Relaxed structures: TiPtAl5

In TiPtAl5, one Al atom in 20 (12-fold site) was replaced by Si or Ge. All runs used one cell of 28 atoms, in which the atoms and the lattice relaxed.

TiPtAl5 (P4/mmm), relaxed in PBEsol (our DFT code):
{"group": "P4/mmm", "cell": {"a": 4.162, "c": 6.566}, "sites": [["Al", "1c", 0.5, 0.5, 0], ["Al", "4i", 0, 0.5, 0.2831], ["Pt", "1b", 0, 0, 0.5], ["Ti", "1a", 0, 0, 0]]}

TiPtAl5 (P4/mmm), relaxed in r2SCAN+SOC (our DFT code):
{"group": "P4/mmm", "cell": {"a": 4.16, "c": 6.599}, "sites": [["Al", "1c", 0.5, 0.5, 0], ["Al", "4i", 0, 0.5, 0.2842], ["Pt", "1b", 0, 0, 0.5], ["Ti", "1a", 0, 0, 0]]}

TiPtAl5 (P4/mmm), relaxed in mBEEF (VASP):
{"group": "P4/mmm", "cell": {"a": 4.141, "c": 6.58}, "sites": [["Al", "1c", 0.5, 0.5, 0], ["Al", "4i", 0, 0.5, 0.2841], ["Pt", "1b", 0, 0, 0.5], ["Ti", "1a", 0, 0, 0]]}

TiPtAl5 (P4/mmm), relaxed in HSE06 (our DFT code):
{"group": "P4/mmm", "cell": {"a": 4.157, "c": 6.61}, "sites": [["Al", "1c", 0.5, 0.5, 0], ["Al", "4i", 0, 0.5, 0.2848], ["Pt", "1b", 0, 0, 0.5], ["Ti", "1a", 0, 0, 0]]}

Si substituting for Al (12-fold site) in TiPtAl5 (P4/mmm), 1 in 20, relaxed in r2SCAN (our DFT code):
{"group": "I4/mmm", "cell": {"a": 8.332, "c": 13.099}, "sites": [["Al", "2a", 0, 0, 0], ["Al", "4c", 0, 0.5, 0], ["Al", "16n", 0, 0.2447, 0.1385], ["Al", "16n", 0, 0.2539, 0.3557], ["Pt", "8f", 0.25, 0.25, 0.25], ["Si", "2b", 0, 0, 0.5], ["Ti", "8h", 0.2376, 0.2376, 0.5]]}

Si substituting for Al (12-fold site) in TiPtAl5 (P4/mmm), 1 in 20, relaxed in PBEsol (our DFT code):
{"group": "I4/mmm", "cell": {"a": 8.327, "c": 13.057}, "sites": [["Al", "2a", 0, 0, 0], ["Al", "4c", 0, 0.5, 0], ["Al", "16n", 0, 0.2441, 0.1373], ["Al", "16n", 0, 0.2542, 0.3551], ["Pt", "8f", 0.25, 0.25, 0.25], ["Si", "2b", 0, 0, 0.5], ["Ti", "8h", 0.2335, 0.2335, 0.5]]}

Si substituting for Al (12-fold site) in TiPtAl5 (P4/mmm), 1 in 20, relaxed in mBEEF (VASP):
{"group": "I4/mmm", "cell": {"a": 8.291, "c": 13.057}, "sites": [["Al", "2a", 0, 0, 0], ["Al", "4c", 0, 0.5, 0], ["Al", "16n", 0, 0.2461, 0.1398], ["Al", "16n", 0, 0.2519, 0.3567], ["Pt", "8f", 0.25, 0.25, 0.25], ["Si", "2b", 0, 0, 0.5], ["Ti", "8h", 0.2434, 0.2434, 0.5]]}

Si substituting for Al (12-fold site) in TiPtAl5 (P4/mmm), 1 in 20, relaxed in HSE06 (our DFT code):
{"group": "I4/mmm", "cell": {"a": 8.326, "c": 13.102}, "sites": [["Al", "2a", 0, 0, 0], ["Al", "4c", 0, 0.5, 0], ["Al", "16n", 0, 0.2467, 0.1403], ["Al", "16n", 0, 0.2514, 0.3567], ["Pt", "8f", 0.25, 0.25, 0.25], ["Si", "2b", 0, 0, 0.5], ["Ti", "8h", 0.2433, 0.2433, 0.5]]}

Ge substituting for Al (12-fold site) in TiPtAl5 (P4/mmm), 1 in 20, relaxed in r2SCAN (our DFT code):
{"group": "I4/mmm", "cell": {"a": 8.35, "c": 13.118}, "sites": [["Al", "2a", 0, 0, 0], ["Al", "4c", 0, 0.5, 0], ["Al", "16n", 0, 0.2455, 0.1397], ["Al", "16n", 0, 0.2566, 0.3559], ["Ge", "2b", 0, 0, 0.5], ["Pt", "8f", 0.25, 0.25, 0.25], ["Ti", "8h", 0.2433, 0.2433, 0.5]]}

Ge substituting for Al (12-fold site) in TiPtAl5 (P4/mmm), 1 in 20, relaxed in PBEsol (our DFT code):
{"group": "I4/mmm", "cell": {"a": 8.342, "c": 13.076}, "sites": [["Al", "2a", 0, 0, 0], ["Al", "4c", 0, 0.5, 0], ["Al", "16n", 0, 0.2449, 0.1386], ["Al", "16n", 0, 0.2571, 0.3554], ["Ge", "2b", 0, 0, 0.5], ["Pt", "8f", 0.25, 0.25, 0.25], ["Ti", "8h", 0.2399, 0.2399, 0.5]]}

Ge substituting for Al (12-fold site) in TiPtAl5 (P4/mmm), 1 in 20, relaxed in r2SCAN+SOC (our DFT code):
{"group": "I4/mmm", "cell": {"a": 8.347, "c": 13.11}, "sites": [["Al", "2a", 0, 0, 0], ["Al", "4c", 0, 0.5, 0], ["Al", "16n", 0, 0.2459, 0.1401], ["Al", "16n", 0, 0.2562, 0.3559], ["Ge", "2b", 0, 0, 0.5], ["Pt", "8f", 0.25, 0.25, 0.25], ["Ti", "8h", 0.2444, 0.2444, 0.5]]}

Ge substituting for Al (12-fold site) in TiPtAl5 (P4/mmm), 1 in 20, relaxed in mBEEF (VASP):
{"group": "I4/mmm", "cell": {"a": 8.313, "c": 13.085}, "sites": [["Al", "2b", 0, 0, 0.5], ["Al", "4c", 0, 0.5, 0], ["Al", "16n", 0, 0.2453, 0.36], ["Al", "16n", 0, 0.2562, 0.1443], ["Ge", "2a", 0, 0, 0], ["Pt", "8f", 0.25, 0.25, 0.25], ["Ti", "8h", 0.2445, 0.2445, 0]]}

Ge substituting for Al (12-fold site) in TiPtAl5 (P4/mmm), 1 in 20, relaxed in HSE06 (our DFT code):
{"group": "I4/mmm", "cell": {"a": 8.348, "c": 13.112}, "sites": [["Al", "2a", 0, 0, 0], ["Al", "4c", 0, 0.5, 0], ["Al", "16n", 0, 0.2464, 0.1408], ["Al", "16n", 0, 0.2547, 0.3563], ["Ge", "2b", 0, 0, 0.5], ["Pt", "8f", 0.25, 0.25, 0.25], ["Ti", "8h", 0.2466, 0.2466, 0.5]]}
